Relaxed structures: AuGa

The amount of Si in AuGa was varied, by putting it in place of one Ga atom in cells of 32, 16 and 8 atoms. In each cell the atoms and the lattice relaxed.

Si substituting for Ga in AuGa (Pnma), 6.25% Si, relaxed in PBE (GPAW) (doubtful: the k-mesh, or the interpolation on it, may be too coarse):
32
Lattice="-6.4493 0 -6.4368 6.419 0 -6.407 6.4341 -7.1496 0.0149" pbc="T T T"
Au -0.064 -0.888 -11.639
Au 3.143 -4.487 -10.815
Ga 1.145 -2.689 -10.128
Ga 7.561 -6.256 -10.045
Ga 5.254 -4.423 -9.183
Ga -1.18 -0.939 -9.198
Au 3.288 -6.256 -8.358
Au 9.67 -6.256 -8.394
Au 3.218 -2.637 -8.445
Au 6.382 -6.256 -7.605
Au 0.057 -2.67 -7.627
Au 6.491 -2.692 -7.612
Ga 2.046 -4.438 -6.873
Ga -4.388 -0.924 -6.888
Ga 8.445 -4.497 -6.83
Ga 2.011 -0.866 -6.845
Si 4.34 -6.256 -5.972
Ga 10.802 -6.256 -5.951
Ga -2.075 -2.728 -6.002
Ga 4.359 -2.634 -5.988
Au -0.049 -4.474 -5.217
Au 6.314 -4.509 -5.193
Au -0.12 -0.853 -5.208
Au -3.208 -0.84 -4.464
Au 3.226 -4.522 -4.449
Au 3.158 -0.875 -4.393
Ga 1.16 -2.673 -3.706
Ga 7.608 -6.256 -3.616
Ga 5.28 -4.47 -2.704
Ga -1.154 -0.892 -2.719
Au 3.233 -2.725 -2.023
Au 6.51 -6.256 -1.172

Si substituting for Ga in AuGa (Pnma), 12.5% Si, relaxed in PBE (GPAW) (doubtful: the k-mesh, or the interpolation on it, may be too coarse):
16
Lattice="-6.4194 3.5869 -0.037 6.4194 3.5869 0.037 -0.0376 -3.5869 -6.4007" pbc="T T T"
Si -2.111 0.897 -5.991
Ga 4.337 0.897 -5.962
Au -0.134 -0.839 -5.192
Au -0.134 2.632 -5.192
Au -3.213 2.626 -4.447
Au 3.206 2.755 -4.41
Ga 1.234 0.897 -3.676
Ga 1.074 4.484 -3.688
Ga -1.163 -0.836 -2.717
Ga -1.163 2.629 -2.717
Au -3.244 0.897 -2.02
Au 3.274 0.897 -1.947
Au 0.117 0.897 -1.183
Au -0.017 4.484 -1.199
Ga -4.391 2.675 -0.451
Ga 2.028 2.705 -0.414

Si substituting for Ga in AuGa (Pnma), 25% Si, relaxed in PBE (GPAW) (doubtful: the k-mesh, or the interpolation on it, may be too coarse):
8
Lattice="0 -3.5563 0 -6.4749 0 -0.0217 -0.0236 0 -6.3761" pbc="T T T"
Si -2.121 -2.667 -5.973
Au -0.107 -0.889 -5.164
Au -3.205 -0.889 -4.457
Ga -5.292 -2.667 -3.654
Ga -1.158 -0.889 -2.724
Au -3.189 -2.667 -1.975
Au -6.471 -2.667 -1.184
Ga -4.45 -0.889 -0.462
